Crystal record: CoTa2Ge2 (C2/m)

CoTa2Ge2 was built from NiTi2Ge2 (C2/m) by replacing Ti by Ta, then replacing Ni by Co.

Method
r2SCAN: meta-GGA DFT (VASP), gave the structure
PBEsol: plane-wave DFT (GPAW), relaxed for itself
MACE-MPA-0: machine-learned potential, relaxed for itself

Computing times, on virtual CPUs of a shared Intel Xeon server
Method | k-points | One run
r2SCAN (VASP) | 9×9×4 | not given
PBEsol (GPAW) | 9×9×4 | 2.5 min on 8 CPUs
MACE-MPA-0 | n/a | under 1 s on 1 CPU
One run is the wall time to compute the 10-atom cell from scratch, at fixed geometry with those k-points, plus any analysis of its bands, orbitals and charges, which differs between methods.

The properties listed below are for a state with no moment on Co. The density of states is a broadened average over interpolated bands, and can be 20% or more from the value at the Fermi level itself.

Structure
data_CoTa2Ge2
_symmetry_space_group_name_H-M 'C2/m'
_symmetry_Int_Tables_number 12
_cell_length_a 9.551
_cell_length_b 3.779
_cell_length_c 9.289
_cell_angle_alpha 90
_cell_angle_beta 117.45
_cell_angle_gamma 90
loop_
_atom_site_label
_atom_site_fract_x
_atom_site_fract_y
_atom_site_fract_z
Ta1 0.0145 0 0.178
Ta2 0.1906 0 0.6118
Co1 0.2904 0 0.1647
Ge1 0.6522 0 0.0561
Ge2 0.5341 0 0.3847

Properties
Formation energy (eV/atom): r2SCAN gives −0.254, PBEsol gives −0.349, MACE-MPA-0 gives −0.267
Volume per atom (Å³): r2SCAN gives 14.88, PBEsol gives 14.78, MACE-MPA-0 gives 15.10
Bulk modulus (GPa): MACE-MPA-0 gives 210
Density of states at E_F (states/eV per atom): r2SCAN gives 0.57, PBEsol gives 0.61

It has no band gap in r2SCAN, and the states at the Fermi level are mainly Ta d and Co d.

Stability
At 0 K, MACE-MPA-0 finds no imaginary vibration in a supercell of 40 atoms.